Relaxed structures: CoAuAgIn

In CoAuAgIn at 6 GPa, every Co atom was replaced by Ni or Cu. Each began in the structure of CoAuAgIn, and the atoms and the lattice relaxed at 6 GPa within its symmetry.

CoAuAgIn (I-4m2), at 6 GPa, spin-polarized, relaxed in LDA (SIESTA):
{"group": "I-4m2", "cell": {"a": 4.425, "c": 6.129}, "sites": [["Ag", "2c", 0, 0.5, 0.25], ["Au", "2b", 0, 0, 0.5], ["Co", "2d", 0, 0.5, 0.75], ["In", "2a", 0, 0, 0]]}

NiAuAgIn (I-4m2), at 6 GPa, relaxed in PBEsol (VASP):
{"group": "I-4m2", "cell": {"a": 4.486, "c": 6.114}, "sites": [["Ag", "2c", 0, 0.5, 0.25], ["Au", "2b", 0, 0, 0.5], ["In", "2a", 0, 0, 0], ["Ni", "2d", 0, 0.5, 0.75]]}

NiAuAgIn (I-4m2), at 6 GPa, relaxed in SCAN (VASP):
{"group": "I-4m2", "cell": {"a": 4.506, "c": 6.08}, "sites": [["Ag", "2c", 0, 0.5, 0.25], ["Au", "2b", 0, 0, 0.5], ["In", "2a", 0, 0, 0], ["Ni", "2d", 0, 0.5, 0.75]]}

NiAuAgIn (I-4m2), at 6 GPa, relaxed in LDA (SIESTA):
{"group": "I-4m2", "cell": {"a": 4.422, "c": 6.126}, "sites": [["Ag", "2c", 0, 0.5, 0.25], ["Au", "2b", 0, 0, 0.5], ["In", "2a", 0, 0, 0], ["Ni", "2d", 0, 0.5, 0.75]]}

CuAuAgIn (I-4m2), at 6 GPa, relaxed in PBEsol (VASP):
{"group": "I-4m2", "cell": {"a": 4.635, "c": 5.897}, "sites": [["Ag", "2c", 0, 0.5, 0.25], ["Au", "2b", 0, 0, 0.5], ["Cu", "2d", 0, 0.5, 0.75], ["In", "2a", 0, 0, 0]]}

CuAuAgIn (I-4m2), at 6 GPa, relaxed in SCAN (VASP):
{"group": "I-4m2", "cell": {"a": 4.67, "c": 5.846}, "sites": [["Ag", "2c", 0, 0.5, 0.25], ["Au", "2b", 0, 0, 0.5], ["Cu", "2d", 0, 0.5, 0.75], ["In", "2a", 0, 0, 0]]}

CuAuAgIn (I-4m2), at 6 GPa, relaxed in LDA (SIESTA):
{"group": "I-4m2", "cell": {"a": 4.544, "c": 5.962}, "sites": [["Ag", "2c", 0, 0.5, 0.25], ["Au", "2b", 0, 0, 0.5], ["Cu", "2d", 0, 0.5, 0.75], ["In", "2a", 0, 0, 0]]}
